Relaxed structures: Zr2AgAl

In Zr2AgAl, a fraction x of the Al atoms was replaced by In. Every composition used one cell of 12 atoms with 3 of these sites, and the atoms and the lattice relaxed.

Zr2AgAl (Cmmm), relaxed in r2SCAN (our DFT code):
{"group": "Cmmm", "cell": {"a": 4.327, "b": 4.33, "c": 8.267}, "sites": [["Ag", "2b", 0, 0.5, 0], ["Al", "2c", 0, 0.5, 0.5], ["Zr", "4k", 0, 0, 0.2557]]}

Zr2AgAl (Cmmm), relaxed in PBEsol (our DFT code):
{"group": "Cmmm", "cell": {"a": 4.28, "b": 4.282, "c": 8.209}, "sites": [["Ag", "2b", 0, 0.5, 0], ["Al", "2c", 0, 0.5, 0.5], ["Zr", "4k", 0, 0, 0.2543]]}

Zr2AgAl (Cmmm), relaxed in SG4 (VASP):
{"group": "Cmmm", "cell": {"a": 4.288, "b": 4.291, "c": 8.204}, "sites": [["Ag", "2b", 0, 0.5, 0], ["Al", "2c", 0, 0.5, 0.5], ["Zr", "4k", 0, 0, 0.2542]]}

Zr2AgAl (Cmmm), relaxed in r2SCAN+rVV10 (our DFT code):
{"group": "Cmmm", "cell": {"a": 4.312, "b": 4.315, "c": 8.241}, "sites": [["Ag", "2b", 0, 0.5, 0], ["Al", "2c", 0, 0.5, 0.5], ["Zr", "4k", 0, 0, 0.2551]]}

Zr2AgAl (Cmmm), relaxed in HSE06 (our DFT code):
{"group": "Cmmm", "cell": {"a": 4.34, "b": 4.341, "c": 8.236}, "sites": [["Ag", "2b", 0, 0.5, 0], ["Al", "2c", 0, 0.5, 0.5], ["Zr", "4k", 0, 0, 0.2568]]}

Zr2AgAl (Cmmm), relaxed in HSE03 (our DFT code):
{"group": "Cmmm", "cell": {"a": 4.337, "b": 4.34, "c": 8.257}, "sites": [["Ag", "2b", 0, 0.5, 0], ["Al", "2c", 0, 0.5, 0.5], ["Zr", "4k", 0, 0, 0.2569]]}

Zr6Ag3Al2In (Cmmm), relaxed in PBEsol (our DFT code):
{"group": "Cmmm", "cell": {"a": 4.313, "b": 12.952, "c": 8.277}, "sites": [["Ag", "2b", 0, 0.5, 0], ["Ag", "4i", 0, 0.1668, 0], ["Al", "4j", 0, 0.1699, 0.5], ["In", "2c", 0, 0.5, 0.5], ["Zr", "4k", 0, 0, 0.2475], ["Zr", "8n", 0, 0.332, 0.2501]]}

Zr6Ag3Al2In (Cmmm), relaxed in SG4 (VASP):
{"group": "Cmmm", "cell": {"a": 4.321, "b": 12.979, "c": 8.275}, "sites": [["Ag", "2b", 0, 0.5, 0], ["Ag", "4i", 0, 0.1669, 0], ["Al", "4j", 0, 0.1697, 0.5], ["In", "2c", 0, 0.5, 0.5], ["Zr", "4k", 0, 0, 0.2474], ["Zr", "8n", 0, 0.332, 0.2501]]}

Zr6Ag3Al2In (Cmmm), relaxed in r2SCAN+rVV10 (our DFT code):
{"group": "Cmmm", "cell": {"a": 4.346, "b": 13.053, "c": 8.312}, "sites": [["Ag", "2b", 0, 0.5, 0], ["Ag", "4i", 0, 0.1669, 0], ["Al", "4j", 0, 0.17, 0.5], ["In", "2c", 0, 0.5, 0.5], ["Zr", "4k", 0, 0, 0.2481], ["Zr", "8n", 0, 0.332, 0.2508]]}

Zr6Ag3Al2In (Cmmm), relaxed in HSE06 (our DFT code):
{"group": "Cmmm", "cell": {"a": 4.372, "b": 13.122, "c": 8.321}, "sites": [["Ag", "2b", 0, 0.5, 0], ["Ag", "4i", 0, 0.1669, 0], ["Al", "4j", 0, 0.1696, 0.5], ["In", "2c", 0, 0.5, 0.5], ["Zr", "4k", 0, 0, 0.2494], ["Zr", "8n", 0, 0.3318, 0.2524]]}

Zr6Ag3Al2In (Cmmm), relaxed in HSE03 (our DFT code):
{"group": "Cmmm", "cell": {"a": 4.371, "b": 13.123, "c": 8.339}, "sites": [["Ag", "2b", 0, 0.5, 0], ["Ag", "4i", 0, 0.1669, 0], ["Al", "4j", 0, 0.1697, 0.5], ["In", "2c", 0, 0.5, 0.5], ["Zr", "4k", 0, 0, 0.2494], ["Zr", "8n", 0, 0.3318, 0.2525]]}

Zr6Ag3AlIn2 (Cmmm), relaxed in PBEsol (our DFT code):
{"group": "Cmmm", "cell": {"a": 4.348, "b": 13.047, "c": 8.336}, "sites": [["Ag", "2a", 0, 0, 0], ["Ag", "4i", 0, 0.3332, 0], ["Al", "2d", 0, 0, 0.5], ["In", "4j", 0, 0.3363, 0.5], ["Zr", "4l", 0, 0.5, 0.2451], ["Zr", "8n", 0, 0.1656, 0.2442]]}

Zr2AgIn (Cmmm), relaxed in r2SCAN (our DFT code):
{"group": "Cmmm", "cell": {"a": 4.435, "b": 4.438, "c": 8.459}, "sites": [["Ag", "2b", 0, 0.5, 0], ["In", "2c", 0, 0.5, 0.5], ["Zr", "4k", 0, 0, 0.2408]]}

Zr2AgIn (Cmmm), relaxed in PBEsol (our DFT code):
{"group": "Cmmm", "cell": {"a": 4.384, "b": 4.386, "c": 8.374}, "sites": [["Ag", "2b", 0, 0.5, 0], ["In", "2c", 0, 0.5, 0.5], ["Zr", "4k", 0, 0, 0.2401]]}

Zr2AgIn (Cmmm), relaxed in SG4 (VASP):
{"group": "Cmmm", "cell": {"a": 4.394, "b": 4.396, "c": 8.369}, "sites": [["Ag", "2b", 0, 0.5, 0], ["In", "2c", 0, 0.5, 0.5], ["Zr", "4k", 0, 0, 0.24]]}

Zr2AgIn (Cmmm), relaxed in r2SCAN+rVV10 (our DFT code):
{"group": "Cmmm", "cell": {"a": 4.416, "b": 4.418, "c": 8.426}, "sites": [["Ag", "2b", 0, 0.5, 0], ["In", "2c", 0, 0.5, 0.5], ["Zr", "4k", 0, 0, 0.2407]]}

Zr2AgIn (Cmmm), relaxed in HSE06 (our DFT code):
{"group": "Cmmm", "cell": {"a": 4.437, "b": 4.441, "c": 8.456}, "sites": [["Ag", "2b", 0, 0.5, 0], ["In", "2c", 0, 0.5, 0.5], ["Zr", "4k", 0, 0, 0.2419]]}

Zr2AgIn (Cmmm), relaxed in HSE03 (our DFT code):
{"group": "Cmmm", "cell": {"a": 4.439, "b": 4.442, "c": 8.469}, "sites": [["Ag", "2b", 0, 0.5, 0], ["In", "2c", 0, 0.5, 0.5], ["Zr", "4k", 0, 0, 0.2419]]}
